Relaxed structures: MoC

In MoC at 10 GPa, every Mo atom was replaced by Nb, Hf, Ta or W. Each began in the structure of MoC, and the atoms and the lattice relaxed at 10 GPa within its symmetry.

NbC (P63/mmc), at 10 GPa, relaxed in PBE:
{"group": "P6_3/mmc", "cell": {"a": 3.102, "c": 5.515}, "sites": [["C", "2d", "1/3", "2/3", 0.75], ["Nb", "2a", 0, 0, 0]]}

HfC (P63/mmc), at 10 GPa, relaxed in PBE:
{"group": "P6_3/mmc", "cell": {"a": 3.213, "c": 5.701}, "sites": [["C", "2d", "1/3", "2/3", 0.75], ["Hf", "2a", 0, 0, 0]]}

TaC (P63/mmc), at 10 GPa, relaxed in PBE:
{"group": "P6_3/mmc", "cell": {"a": 3.094, "c": 5.517}, "sites": [["C", "2d", "1/3", "2/3", 0.75], ["Ta", "2a", 0, 0, 0]]}

WC (P63/mmc), at 10 GPa, relaxed in PBE:
{"group": "P6_3/mmc", "cell": {"a": 2.889, "c": 5.719}, "sites": [["C", "2d", "1/3", "2/3", 0.75], ["W", "2a", 0, 0, 0]]}
